Relaxed structures: Sn3GeSi10

In Sn3GeSi10, one Si atom in 50 (site 9 of 10) was replaced by P, Ga or Bi. All runs used one cell of 70 atoms, in which the atoms and the lattice relaxed.

Sn3GeSi10 (Cm), relaxed in r2SCAN:
{"group": "Cm", "cell": {"a": 13.341, "b": 4.002, "c": 12.109, "beta": 95.62}, "sites": [["Ge", "2a", 0.0168, 0.5, 0.5047], ["Si", "2a", 0.047, 0, 0.4004], ["Si", "2a", 0.0675, 0, 0.7951], ["Si", "2a", 0.0954, 0.5, 0.6932], ["Si", "2a", 0.1416, 0.5, 0.06], ["Si", "2a", 0.1806, 0, 0.962], ["Si", "2a", 0.206, 0, 0.3353], ["Si", "2a", 0.2359, 0.5, 0.2359], ["Si", "2a", 0.3573, 0, 0.9343], ["Si", "2a", 0.3985, 0.5, 0.8404], ["Si", "2a", 0.4697, 0, 0.0968], ["Sn", "2a", 0.2819, 0.5, 0.6589], ["Sn", "2a", 0.3232, 0, 0.5168], ["Sn", "2a", 0.4288, 0.5, 0.2162]]}

Sn3GeSi10 (Cm), relaxed in PBEsol:
{"group": "Cm", "cell": {"a": 13.318, "b": 3.979, "c": 12.082, "beta": 95.55}, "sites": [["Ge", "2a", 0.0176, 0.5, 0.5053], ["Si", "2a", 0.0471, 0, 0.4004], ["Si", "2a", 0.0676, 0, 0.7958], ["Si", "2a", 0.0947, 0.5, 0.6941], ["Si", "2a", 0.1414, 0.5, 0.0591], ["Si", "2a", 0.1807, 0, 0.9618], ["Si", "2a", 0.2056, 0, 0.3339], ["Si", "2a", 0.2359, 0.5, 0.2346], ["Si", "2a", 0.3569, 0, 0.9349], ["Si", "2a", 0.3988, 0.5, 0.8414], ["Si", "2a", 0.47, 0, 0.0967], ["Sn", "2a", 0.2816, 0.5, 0.6603], ["Sn", "2a", 0.3233, 0, 0.5149], ["Sn", "2a", 0.4289, 0.5, 0.2168]]}

Sn3GeSi10 (Cm), relaxed in HSE06:
{"group": "Cm", "cell": {"a": 13.324, "b": 4.002, "c": 12.096, "beta": 95.64}, "sites": [["Ge", "2a", 0.0164, 0.5, 0.5046], ["Si", "2a", 0.0467, 0, 0.4001], ["Si", "2a", 0.0677, 0, 0.7951], ["Si", "2a", 0.0958, 0.5, 0.6932], ["Si", "2a", 0.1416, 0.5, 0.0602], ["Si", "2a", 0.1806, 0, 0.9621], ["Si", "2a", 0.2062, 0, 0.3357], ["Si", "2a", 0.2361, 0.5, 0.2363], ["Si", "2a", 0.3573, 0, 0.9341], ["Si", "2a", 0.3984, 0.5, 0.84], ["Si", "2a", 0.4696, 0, 0.0969], ["Sn", "2a", 0.2821, 0.5, 0.6583], ["Sn", "2a", 0.3229, 0, 0.5173], ["Sn", "2a", 0.4287, 0.5, 0.2161]]}

P substituting for Si (site 9 of 10) in Sn3GeSi10 (Cm), 1 in 50, relaxed in r2SCAN:
70
Lattice="6.6621 -10.0377 0.0196 -6.6621 -10.0377 -0.0196 1.1758 0 -11.9913" pbc="T T T"
Si -1.267 -12.054 -11.554
Si -1.267 -8.022 -11.554
Si -1.272 -16.058 -11.54
Si 5.376 -10.038 -11.535
Si -1.272 -4.018 -11.54
Si 3.008 -14.06 -11.191
Si -3.662 -12.03 -11.229
Si 2.981 -10.038 -11.19
Si -3.662 -8.046 -11.229
Si 3.008 -6.015 -11.191
Si 2.363 -16.072 -10.07
Si 2.352 -12.05 -10.073
Si -4.324 -10.038 -10.094
Si 2.352 -8.025 -10.073
Si 2.363 -4.004 -10.07
Si 0.047 -16.066 -9.543
Si 0.048 -12.032 -9.544
Si 6.688 -10.038 -9.523
Si 0.048 -8.043 -9.544
Si 0.047 -4.01 -9.543
Si -0.451 -18.068 -8.324
Si -0.459 -14.051 -8.342
Si -0.456 -10.038 -8.321
Si -0.459 -6.025 -8.342
Si -0.451 -2.007 -8.324
Sn -2.979 -14.045 -7.89
Sn 3.685 -12.045 -7.885
Sn -2.984 -10.038 -7.905
Sn 3.685 -8.03 -7.885
Sn -2.979 -6.03 -7.89
Sn 2.958 -14.051 -6.193
Sn -3.694 -12.032 -6.188
Sn 2.974 -10.038 -6.19
Sn -3.694 -8.044 -6.188
Sn 2.958 -6.024 -6.193
Ge 0.369 -18.069 -6.053
Ge 0.362 -14.053 -6.067
Ge 0.375 -10.038 -6.054
Ge 0.362 -6.023 -6.067
Ge 0.369 -2.007 -6.053
Si -0.167 -16.061 -4.813
Si -0.157 -12.046 -4.816
Si 6.508 -10.038 -4.788
Si -0.157 -8.029 -4.816
Si -0.167 -4.014 -4.813
Si 4.299 -14.045 -4.006
Si -2.337 -12.05 -3.999
Si 4.311 -10.038 -3.998
Si -2.337 -8.025 -3.999
Si 4.299 -6.03 -4.006
Si -2.868 -14.062 -2.836
Si 3.79 -12.037 -2.81
Si -2.858 -10.038 -2.814
Si 3.79 -8.039 -2.81
Si -2.868 -6.014 -2.836
Sn 1.198 -16.062 -2.6
Sn 1.185 -12.059 -2.595
Sn -5.469 -10.038 -2.597
Sn 1.185 -8.016 -2.595
Sn 1.198 -4.014 -2.6
Si 0.508 -18.063 -1.164
Si 0.524 -14.063 -1.154
Si 0.498 -10.038 -1.169
Si 0.524 -6.012 -1.154
Si 0.508 -2.012 -1.164
Si -1.809 -14.059 -0.73
Si 4.838 -12.046 -0.697
P -1.813 -10.038 -0.719
Si 4.838 -8.029 -0.697
Si -1.809 -6.017 -0.73

P substituting for Si (site 9 of 10) in Sn3GeSi10 (Cm), 1 in 50, relaxed in PBEsol:
70
Lattice="6.6482 -9.9597 0.0151 -6.6482 -9.9597 -0.0151 1.1814 0 -11.9936" pbc="T T T"
Si -1.258 -11.952 -11.551
Si -1.258 -7.967 -11.551
Si -1.264 -15.929 -11.537
Si 5.368 -9.96 -11.538
Si -1.264 -3.991 -11.537
Si 3.014 -13.952 -11.201
Si -3.642 -11.934 -11.236
Si 2.985 -9.96 -11.202
Si -3.642 -7.985 -11.236
Si 3.014 -5.967 -11.201
Si 2.361 -15.949 -10.084
Si 2.349 -11.958 -10.087
Si -4.318 -9.96 -10.105
Si 2.349 -7.962 -10.087
Si 2.361 -3.971 -10.084
Si 0.053 -15.94 -9.553
Si 0.053 -11.937 -9.553
Si 0.053 -7.982 -9.553
Si 0.053 -3.979 -9.553
Si 6.676 -9.96 -9.536
Si -0.446 -13.941 -8.353
Si -0.446 -5.979 -8.353
Si -0.437 -17.927 -8.332
Si -0.439 -9.96 -8.327
Si -0.437 -1.992 -8.332
Sn -2.964 -13.931 -7.904
Sn 3.687 -11.956 -7.905
Sn -2.967 -9.96 -7.925
Sn 3.687 -7.963 -7.905
Sn -2.964 -5.989 -7.904
Sn 2.95 -13.945 -6.17
Sn -3.687 -11.931 -6.158
Sn 2.97 -9.96 -6.17
Sn -3.687 -7.988 -6.158
Sn 2.95 -5.974 -6.17
Ge 0.362 -17.929 -6.061
Ge 0.353 -13.944 -6.077
Ge 0.372 -9.96 -6.061
Ge 0.353 -5.975 -6.077
Ge 0.362 -1.991 -6.061
Si -0.165 -15.936 -4.813
Si -0.152 -11.954 -4.816
Si 6.497 -9.96 -4.791
Si -0.152 -7.966 -4.816
Si -0.165 -3.983 -4.813
Si 4.298 -13.935 -3.993
Si -2.32 -11.956 -3.982
Si 4.311 -9.96 -3.985
Si -2.32 -7.963 -3.982
Si 4.298 -5.985 -3.993
Si -2.859 -13.952 -2.821
Si 3.782 -11.943 -2.798
Si -2.849 -9.96 -2.8
Si 3.782 -7.977 -2.798
Si -2.859 -5.967 -2.821
Sn 1.199 -15.938 -2.61
Sn 1.185 -11.965 -2.603
Sn -5.452 -9.96 -2.602
Sn 1.185 -7.954 -2.603
Sn 1.199 -3.982 -2.61
Si 0.504 -17.923 -1.165
Si 0.521 -13.955 -1.155
Si 0.492 -9.96 -1.168
Si 0.521 -5.964 -1.155
Si 0.504 -1.996 -1.165
Si -1.801 -13.945 -0.721
Si 4.831 -11.954 -0.693
P -1.807 -9.96 -0.712
Si 4.831 -7.965 -0.693
Si -1.801 -5.975 -0.721

P substituting for Si (site 9 of 10) in Sn3GeSi10 (Cm), 1 in 50, relaxed in HSE06:
70
Lattice="6.6548 -10.0319 0.021 -6.6548 -10.0319 -0.021 1.1718 0 -11.9733" pbc="T T T"
Si -1.273 -16.048 -11.525
Si -1.267 -12.043 -11.541
Si 5.367 -10.032 -11.519
Si -1.267 -8.021 -11.541
Si -1.273 -4.016 -11.525
Si 3.002 -14.053 -11.173
Si -3.661 -12.022 -11.213
Si 2.974 -10.032 -11.171
Si -3.661 -8.042 -11.213
Si 3.002 -6.011 -11.173
Si 2.359 -16.063 -10.053
Si 2.348 -12.044 -10.057
Si -4.322 -10.032 -10.079
Si 2.348 -8.02 -10.057
Si 2.359 -4.001 -10.053
Si 0.044 -16.056 -9.531
Si 0.044 -12.024 -9.531
Si 6.676 -10.032 -9.509
Si 0.044 -8.039 -9.531
Si 0.044 -4.007 -9.531
Si -0.455 -18.058 -8.314
Si -0.463 -14.042 -8.334
Si -0.46 -10.032 -8.31
Si -0.463 -6.021 -8.334
Si -0.455 -2.006 -8.314
Sn -2.978 -14.036 -7.877
Sn 3.679 -12.039 -7.871
Sn -2.984 -10.032 -7.892
Sn 3.679 -8.025 -7.871
Sn -2.978 -6.027 -7.877
Sn 2.957 -14.043 -6.183
Sn -3.689 -12.024 -6.18
Sn 2.973 -10.032 -6.18
Sn -3.689 -8.039 -6.18
Sn 2.957 -6.021 -6.183
Ge 0.362 -14.045 -6.059
Ge 0.362 -6.019 -6.059
Ge 0.369 -18.058 -6.045
Ge 0.376 -10.032 -6.045
Ge 0.369 -2.005 -6.045
Si -0.167 -16.052 -4.803
Si -0.156 -12.039 -4.806
Si 6.502 -10.032 -4.776
Si -0.156 -8.024 -4.806
Si -0.167 -4.012 -4.803
Si 4.292 -14.036 -3.999
Si -2.335 -12.043 -3.994
Si 4.306 -10.032 -3.991
Si -2.335 -8.02 -3.994
Si 4.292 -6.027 -3.999
Si -2.867 -14.054 -2.833
Si 3.783 -12.029 -2.805
Si -2.857 -10.032 -2.81
Si 3.783 -8.034 -2.805
Si -2.867 -6.01 -2.833
Sn 1.197 -16.053 -2.595
Sn 1.183 -12.052 -2.589
Sn -5.463 -10.032 -2.592
Sn 1.183 -8.011 -2.589
Sn 1.197 -4.011 -2.595
Si 0.508 -18.052 -1.164
Si 0.524 -14.055 -1.153
Si 0.495 -10.032 -1.168
Si 0.524 -6.008 -1.153
Si 0.508 -2.011 -1.164
Si -1.807 -14.05 -0.73
Si 4.832 -12.039 -0.695
P -1.813 -10.032 -0.718
Si 4.832 -8.024 -0.695
Si -1.807 -6.014 -0.73

Ga substituting for Si (site 9 of 10) in Sn3GeSi10 (Cm), 1 in 50, relaxed in r2SCAN:
70
Lattice="6.6885 -9.9429 -0.0028 -6.6885 -9.9429 0.0028 1.2211 0 -12.1131" pbc="T T T"
Si -1.244 -15.922 -11.659
Si -1.244 -3.964 -11.659
Si -1.252 -11.958 -11.639
Si 5.462 -9.943 -11.645
Si -1.252 -7.928 -11.639
Si 3.047 -13.912 -11.334
Si -3.63 -11.95 -11.312
Si 3.075 -9.943 -11.339
Si -3.63 -7.936 -11.312
Si 3.047 -5.974 -11.334
Si 2.358 -15.897 -10.193
Si 2.368 -11.925 -10.194
Si -4.296 -9.943 -10.184
Si 2.368 -7.961 -10.194
Si 2.358 -3.989 -10.193
Si 0.054 -15.902 -9.633
Si 0.052 -11.947 -9.637
Si 6.773 -9.943 -9.636
Si 0.052 -7.938 -9.637
Si 0.054 -3.984 -9.633
Si -0.425 -17.897 -8.393
Si -0.422 -13.92 -8.376
Si -0.424 -9.943 -8.403
Si -0.422 -5.966 -8.376
Si -0.425 -1.988 -8.393
Sn -2.964 -13.927 -8.019
Sn 3.724 -11.929 -8.013
Sn -2.957 -9.943 -7.998
Sn 3.724 -7.957 -8.013
Sn -2.964 -5.959 -8.019
Sn -3.704 -11.948 -6.25
Sn -3.704 -7.938 -6.25
Sn 2.992 -13.919 -6.239
Sn 2.973 -9.943 -6.242
Sn 2.992 -5.966 -6.239
Ge 0.385 -17.897 -6.113
Ge 0.392 -13.922 -6.101
Ge 0.375 -9.943 -6.118
Ge 0.392 -5.964 -6.101
Ge 0.385 -1.989 -6.113
Si -0.127 -15.909 -4.833
Si -0.139 -11.93 -4.834
Si 6.541 -9.943 -4.845
Si -0.139 -7.956 -4.834
Si -0.127 -3.977 -4.833
Si 4.359 -13.928 -4.058
Si -2.351 -11.925 -4.07
Si 4.342 -9.943 -4.065
Si -2.351 -7.961 -4.07
Si 4.359 -5.958 -4.058
Si 3.826 -11.939 -2.86
Si -2.874 -9.943 -2.871
Si 3.826 -7.947 -2.86
Si -2.866 -13.913 -2.849
Si -2.866 -5.973 -2.849
Sn 1.224 -15.909 -2.607
Sn 1.235 -11.918 -2.615
Sn -5.458 -9.943 -2.632
Sn 1.235 -7.968 -2.615
Sn 1.224 -3.977 -2.607
Si 0.532 -17.906 -1.166
Si 0.513 -13.911 -1.176
Si 0.545 -9.943 -1.167
Si 0.513 -5.975 -1.176
Si 0.532 -1.98 -1.166
Si -1.828 -13.928 -0.715
Si 4.879 -11.923 -0.733
Ga -1.824 -9.943 -0.712
Si 4.879 -7.963 -0.733
Si -1.828 -5.958 -0.715

Ga substituting for Si (site 9 of 10) in Sn3GeSi10 (Cm), 1 in 50, relaxed in PBEsol:
70
Lattice="6.6683 -9.9157 -0.0027 -6.6683 -9.9157 0.0027 1.2173 0 -12.0822" pbc="T T T"
Si -1.243 -15.879 -11.627
Si -1.25 -11.926 -11.607
Si 5.445 -9.916 -11.611
Si -1.25 -7.905 -11.607
Si -1.243 -3.952 -11.627
Si 3.04 -13.873 -11.308
Si -3.617 -11.918 -11.283
Si 3.068 -9.916 -11.314
Si -3.617 -7.913 -11.283
Si 3.04 -5.958 -11.308
Si 2.346 -15.852 -10.175
Si 2.357 -11.891 -10.176
Si -4.283 -9.916 -10.165
Si 2.357 -7.94 -10.176
Si 2.346 -3.98 -10.175
Si 0.05 -15.858 -9.611
Si 0.05 -11.916 -9.616
Si 6.754 -9.916 -9.615
Si 0.05 -7.916 -9.616
Si 0.05 -3.974 -9.611
Si -0.421 -17.849 -8.379
Si -0.418 -13.882 -8.36
Si -0.42 -9.916 -8.391
Si -0.418 -5.949 -8.36
Si -0.421 -1.983 -8.379
Sn -2.956 -13.892 -8.004
Sn 3.712 -11.894 -7.997
Sn -2.948 -9.916 -7.978
Sn 3.712 -7.938 -7.997
Sn -2.956 -5.94 -8.004
Sn 2.988 -13.88 -6.216
Sn -3.689 -11.919 -6.229
Sn 2.965 -9.916 -6.217
Sn -3.689 -7.913 -6.229
Sn 2.988 -5.952 -6.216
Ge 0.38 -17.848 -6.102
Ge 0.388 -13.883 -6.089
Ge 0.368 -9.916 -6.109
Ge 0.388 -5.948 -6.089
Ge 0.38 -1.983 -6.102
Si -0.124 -15.865 -4.821
Si -0.139 -11.898 -4.824
Si 6.521 -9.916 -4.835
Si -0.139 -7.934 -4.824
Si -0.124 -3.966 -4.821
Si -2.344 -11.892 -4.05
Si -2.344 -7.94 -4.05
Si 4.351 -13.891 -4.037
Si 4.33 -9.916 -4.043
Si 4.351 -5.941 -4.037
Si -2.864 -9.916 -2.853
Si -2.856 -13.874 -2.833
Si 3.817 -11.908 -2.844
Si 3.817 -7.924 -2.844
Si -2.856 -5.957 -2.833
Sn 1.221 -15.866 -2.603
Sn 1.232 -11.884 -2.616
Sn -5.442 -9.916 -2.632
Sn 1.232 -7.947 -2.616
Sn 1.221 -3.966 -2.603
Si 0.529 -17.858 -1.162
Si 0.508 -13.871 -1.176
Si 0.539 -9.916 -1.167
Si 0.508 -5.961 -1.176
Si 0.529 -1.973 -1.162
Si -1.822 -13.891 -0.704
Si 4.865 -11.89 -0.722
Ga -1.819 -9.916 -0.699
Si 4.865 -7.942 -0.722
Si -1.822 -5.94 -0.704

Ga substituting for Si (site 9 of 10) in Sn3GeSi10 (Cm), 1 in 50, relaxed in HSE06:
70
Lattice="6.6823 -9.9347 -0.0023 -6.6823 -9.9347 0.0023 1.2191 0 -12.1007" pbc="T T T"
Si -1.244 -15.91 -11.648
Si -1.254 -11.955 -11.624
Si 5.457 -9.935 -11.632
Si -1.254 -7.914 -11.624
Si -1.244 -3.959 -11.648
Si 3.043 -13.9 -11.322
Si -3.629 -11.942 -11.299
Si 3.073 -9.935 -11.326
Si -3.629 -7.928 -11.299
Si 3.043 -5.969 -11.322
Si 2.353 -15.883 -10.182
Si 2.364 -11.915 -10.184
Si -4.292 -9.935 -10.174
Si 2.364 -7.955 -10.184
Si 2.353 -3.987 -10.182
Si 0.051 -15.889 -9.624
Si 0.05 -11.939 -9.627
Si 6.766 -9.935 -9.627
Si 0.05 -7.93 -9.627
Si 0.051 -3.981 -9.624
Si -0.427 -17.883 -8.387
Si -0.424 -13.91 -8.368
Si -0.426 -9.935 -8.397
Si -0.424 -5.96 -8.368
Si -0.427 -1.987 -8.387
Sn -2.962 -13.917 -8.013
Sn 3.72 -11.918 -8.006
Sn -2.955 -9.935 -7.991
Sn 3.72 -7.951 -8.006
Sn -2.962 -5.952 -8.013
Sn 2.992 -13.907 -6.232
Sn -3.699 -11.94 -6.246
Sn 2.972 -9.935 -6.235
Sn -3.699 -7.93 -6.246
Sn 2.992 -5.962 -6.232
Ge 0.386 -17.882 -6.106
Ge 0.393 -13.91 -6.094
Ge 0.375 -9.935 -6.112
Ge 0.393 -5.959 -6.094
Ge 0.386 -1.987 -6.106
Si -0.124 -15.896 -4.823
Si -0.138 -11.921 -4.825
Si 6.536 -9.935 -4.836
Si -0.138 -7.949 -4.825
Si -0.124 -3.974 -4.823
Si 4.356 -13.917 -4.053
Si -2.351 -11.916 -4.069
Si 4.337 -9.935 -4.06
Si -2.351 -7.954 -4.069
Si 4.356 -5.953 -4.053
Si 3.822 -11.93 -2.857
Si -2.876 -9.935 -2.874
Si 3.822 -7.939 -2.857
Si -2.865 -13.902 -2.847
Si -2.865 -5.968 -2.847
Sn 1.224 -15.896 -2.601
Sn 1.236 -11.909 -2.612
Sn -5.454 -9.935 -2.629
Sn 1.236 -7.96 -2.612
Sn 1.224 -3.974 -2.601
Si 0.532 -17.891 -1.165
Si 0.512 -13.899 -1.177
Si 0.553 -9.935 -1.169
Si 0.512 -5.97 -1.177
Si 0.532 -1.978 -1.165
Si -1.827 -13.919 -0.714
Si 4.874 -11.913 -0.732
Ga -1.822 -9.935 -0.711
Si 4.874 -7.957 -0.732
Si -1.827 -5.95 -0.714

Bi substituting for Si (site 9 of 10) in Sn3GeSi10 (Cm), 1 in 50, relaxed in r2SCAN:
70
Lattice="6.6895 -10.0763 0.0119 -6.6895 -10.0763 -0.0119 1.1946 0 -12.0605" pbc="T T T"
Si -1.272 -16.161 -11.605
Si 5.461 -10.076 -11.576
Si -1.272 -3.991 -11.605
Si -1.337 -12.349 -11.463
Si -1.337 -7.803 -11.463
Si 3.02 -14.099 -11.268
Si 3.02 -6.053 -11.268
Si -3.709 -12.123 -11.242
Si 3.079 -10.076 -11.226
Si -3.709 -8.03 -11.242
Si 2.334 -16.094 -10.125
Si 2.362 -12.093 -10.135
Si -4.307 -10.076 -10.127
Si 2.362 -8.059 -10.135
Si 2.334 -4.059 -10.125
Si 0.027 -16.117 -9.58
Si 6.762 -10.076 -9.563
Si 0.027 -4.035 -9.58
Si 0.057 -12.124 -9.541
Si 0.057 -8.028 -9.541
Si -0.449 -18.139 -8.363
Si -0.453 -10.076 -8.371
Si -0.449 -2.013 -8.363
Si -0.455 -14.122 -8.333
Si -0.455 -6.03 -8.333
Sn -2.993 -14.12 -7.962
Sn -2.993 -6.032 -7.962
Sn 3.704 -12.09 -7.94
Sn -2.979 -10.076 -7.931
Sn 3.704 -8.063 -7.94
Sn -3.724 -12.112 -6.277
Sn -3.724 -8.04 -6.277
Sn 2.999 -14.103 -6.235
Sn 2.975 -10.076 -6.248
Sn 2.999 -6.049 -6.235
Ge 0.367 -18.137 -6.083
Ge 0.396 -14.119 -6.073
Ge 0.377 -10.076 -6.098
Ge 0.396 -6.034 -6.073
Ge 0.367 -2.016 -6.083
Si -0.137 -16.122 -4.822
Si -0.148 -12.094 -4.849
Si 6.504 -10.076 -4.836
Si -0.148 -8.059 -4.849
Si -0.137 -4.031 -4.822
Si -2.361 -12.131 -4.102
Si -2.361 -8.022 -4.102
Si 4.35 -14.112 -4.044
Si 4.308 -10.076 -4.049
Si 4.35 -6.04 -4.044
Si -2.986 -10.076 -3.092
Si -2.876 -14.115 -2.856
Si 3.843 -12.103 -2.854
Si 3.843 -8.05 -2.854
Si -2.876 -6.038 -2.856
Sn 1.213 -16.124 -2.596
Sn 1.247 -12.144 -2.649
Sn -5.539 -10.076 -2.632
Sn 1.247 -8.008 -2.649
Sn 1.213 -4.028 -2.596
Si 0.524 -18.136 -1.161
Si 0.518 -14.109 -1.165
Si 0.802 -10.076 -1.235
Si 0.518 -6.044 -1.165
Si 0.524 -2.017 -1.161
Si -1.824 -14.183 -0.732
Si 4.869 -12.073 -0.712
Bi -1.82 -10.076 -0.696
Si 4.869 -8.08 -0.712
Si -1.824 -5.969 -0.732

Bi substituting for Si (site 9 of 10) in Sn3GeSi10 (Cm), 1 in 50, relaxed in PBEsol:
70
Lattice="6.6764 -10.0023 0.0094 -6.6764 -10.0023 -0.0094 1.1968 0 -12.0548" pbc="T T T"
Si -1.268 -16.042 -11.596
Si 5.453 -10.002 -11.566
Si -1.268 -3.963 -11.596
Si -1.336 -12.265 -11.443
Si -1.336 -7.74 -11.443
Si 3.023 -13.996 -11.272
Si 3.023 -6.008 -11.272
Si -3.697 -12.03 -11.24
Si 3.083 -10.002 -11.226
Si -3.697 -7.975 -11.24
Si 2.325 -15.975 -10.135
Si 2.356 -12.005 -10.144
Si -4.298 -10.002 -10.127
Si 2.356 -8 -10.144
Si 2.325 -4.03 -10.135
Si 0.027 -15.996 -9.583
Si 6.754 -10.002 -9.565
Si 0.027 -4.008 -9.583
Si 0.063 -12.033 -9.541
Si 0.063 -7.972 -9.541
Si -0.436 -18.005 -8.366
Si -0.439 -10.002 -8.375
Si -0.436 -2 -8.366
Si -0.443 -14.018 -8.335
Si -0.443 -5.987 -8.335
Sn -2.98 -14.015 -7.979
Sn 3.706 -12.002 -7.957
Sn 3.706 -8.003 -7.957
Sn -2.98 -5.989 -7.979
Sn -2.964 -10.002 -7.937
Sn 2.994 -14.001 -6.21
Sn -3.721 -12.028 -6.247
Sn 2.965 -10.002 -6.225
Sn -3.721 -7.977 -6.247
Sn 2.994 -6.003 -6.21
Ge 0.357 -18.002 -6.086
Ge 0.391 -14.017 -6.076
Ge 0.367 -10.002 -6.102
Ge 0.391 -5.988 -6.076
Ge 0.357 -2.002 -6.086
Si -0.133 -16.003 -4.816
Si -0.146 -12.005 -4.847
Si 6.488 -10.002 -4.837
Si -0.146 -7.999 -4.847
Si -0.133 -4.002 -4.816
Si -2.349 -12.045 -4.085
Si -2.349 -7.959 -4.085
Si 4.35 -14.01 -4.029
Si 4.302 -10.002 -4.034
Si 4.35 -5.994 -4.029
Si -2.983 -10.002 -3.084
Si -2.868 -14.011 -2.839
Si 3.837 -12.015 -2.84
Si 3.837 -7.99 -2.84
Si -2.868 -5.994 -2.839
Sn 1.249 -12.059 -2.66
Sn 1.249 -7.946 -2.66
Sn 1.213 -16.007 -2.599
Sn -5.53 -10.002 -2.638
Sn 1.213 -3.998 -2.599
Si 0.519 -18.005 -1.159
Si 0.514 -14.003 -1.166
Si 0.806 -10.002 -1.238
Si 0.514 -6.001 -1.166
Si 0.519 -2 -1.159
Si -1.816 -14.079 -0.724
Si 4.86 -11.983 -0.705
Bi -1.813 -10.002 -0.687
Si 4.86 -8.021 -0.705
Si -1.816 -5.926 -0.724

Bi substituting for Si (site 9 of 10) in Sn3GeSi10 (Cm), 1 in 50, relaxed in HSE06:
70
Lattice="6.6823 -10.0681 0.013 -6.6823 -10.0681 -0.013 1.1914 0 -12.0434" pbc="T T T"
Si -1.274 -16.147 -11.59
Si 5.451 -10.068 -11.562
Si -1.274 -3.989 -11.59
Si -1.337 -12.335 -11.451
Si -1.337 -7.801 -11.451
Si 3.014 -14.089 -11.25
Si 3.014 -6.047 -11.25
Si -3.708 -12.111 -11.227
Si 3.071 -10.068 -11.209
Si -3.708 -8.025 -11.227
Si 2.331 -16.082 -10.109
Si 2.358 -12.084 -10.12
Si -4.305 -10.068 -10.111
Si 2.358 -8.052 -10.12
Si 2.331 -4.054 -10.109
Si 0.024 -16.104 -9.569
Si 6.75 -10.068 -9.55
Si 0.024 -4.032 -9.569
Si 0.054 -12.113 -9.53
Si 0.054 -8.023 -9.53
Si -0.452 -18.124 -8.354
Si -0.456 -10.068 -8.361
Si -0.452 -2.012 -8.354
Si -0.459 -14.111 -8.325
Si -0.459 -6.026 -8.325
Sn -2.992 -14.108 -7.95
Sn -2.992 -6.029 -7.95
Sn 3.699 -12.08 -7.928
Sn -2.978 -10.068 -7.919
Sn 3.699 -8.056 -7.928
Sn -3.718 -12.102 -6.268
Sn -3.718 -8.034 -6.268
Sn 2.998 -14.092 -6.228
Sn 2.975 -10.068 -6.24
Sn 2.998 -6.044 -6.228
Ge 0.368 -18.122 -6.074
Ge 0.397 -14.107 -6.065
Ge 0.378 -10.068 -6.089
Ge 0.397 -6.029 -6.065
Ge 0.368 -2.015 -6.074
Si -0.136 -16.109 -4.812
Si -0.147 -12.084 -4.839
Si 6.5 -10.068 -4.825
Si -0.147 -8.053 -4.839
Si -0.136 -4.028 -4.812
Si -2.36 -12.12 -4.095
Si -2.36 -8.016 -4.095
Si 4.343 -14.101 -4.039
Si 4.303 -10.068 -4.043
Si 4.343 -6.035 -4.039
Si -2.981 -10.068 -3.079
Si -2.875 -14.103 -2.853
Si -2.875 -6.033 -2.853
Si 3.836 -12.093 -2.85
Si 3.836 -8.044 -2.85
Sn 1.211 -16.111 -2.591
Sn 1.245 -12.134 -2.643
Sn -5.531 -10.068 -2.627
Sn 1.245 -8.002 -2.643
Sn 1.211 -4.025 -2.591
Si 0.523 -18.121 -1.161
Si 0.518 -14.097 -1.165
Si 0.794 -10.068 -1.233
Si 0.518 -6.039 -1.165
Si 0.523 -2.015 -1.161
Si -1.822 -14.171 -0.733
Si 4.862 -12.063 -0.71
Bi -1.818 -10.068 -0.693
Si 4.862 -8.073 -0.71
Si -1.822 -5.965 -0.733
